Computed properties of Ca5MgS6 (C2/m)

The starting structure is a calculated one from the Alexandria database (agm006137259).

How was it computed?
Our DFT code relaxed the cell in HSE06, with our DFT code's soft PAW datasets, plane waves to 420 eV, Gaussian smearing of 0.02 eV. That geometry also served for G0W0@r2SCAN (VASP). A copy was also relaxed with r2SCAN (our DFT code).

Computing times, on virtual CPUs of a shared AMD EPYC server
Method | k-points | One run
HSE06 (our DFT code) | 5×5×4 | 55 s on 4 CPUs
r2SCAN (our DFT code) | 5×5×4 | 73 s on 1 CPU
r2SCAN+D4 (our DFT code) | 5×5×4 | 50 s on 1 CPU
TASK (VASP) | 5×5×4 | not given
HSE12s (our DFT code) | 3×3×2 | 42 s on 1 CPU
G0W0@r2SCAN (VASP) | 3×3×3 | not given
One run is the wall time to compute the 12-atom cell from scratch, at fixed geometry with those k-points, plus any analysis of its bands, orbitals and charges, which differs between methods.

The G0W0@r2SCAN k-mesh misses a band edge, which was reached by a step of 0.33 eV along the r2SCAN bands. The formation energy's elemental references include the S8 molecule.

What does the calculation predict?
Property | Method and value
Band gap (eV) | HSE06 gives 3.54, G0W0@r2SCAN gives 4.36, r2SCAN gives 2.93
Formation energy (eV/atom) | HSE06 gives −2.183, r2SCAN gives −2.326
Volume per atom (Å³) | HSE06 gives 22.20, r2SCAN gives 22.20
Harmonic-mean hole mass (m_e) | r2SCAN gives 0.53

In HSE06 the gap is indirect.

What is known of its stability?
At 0 K, PBEsol in our DFT code finds no imaginary vibration at the zone centre.

Where are the atoms?
data_Ca5MgS6
_symmetry_space_group_name_H-M 'C2/m'
_symmetry_Int_Tables_number 12
_cell_length_a 6.885
_cell_length_b 11.929
_cell_length_c 6.882
_cell_angle_alpha 90
_cell_angle_beta 109.48
_cell_angle_gamma 90
loop_
_atom_site_label
_atom_site_fract_x
_atom_site_fract_y
_atom_site_fract_z
Mg1 0 0.5 0.5
S1 0.7405 0 0.2584
S2 0.2576 0.1612 0.2562
Ca1 0 0 0
Ca2 0 0.3328 0
Ca3 0 0.1664 0.5

Ca has 6 S at 2.80 to 2.91 Å; Mg has 6 S at 2.71 to 2.73 Å.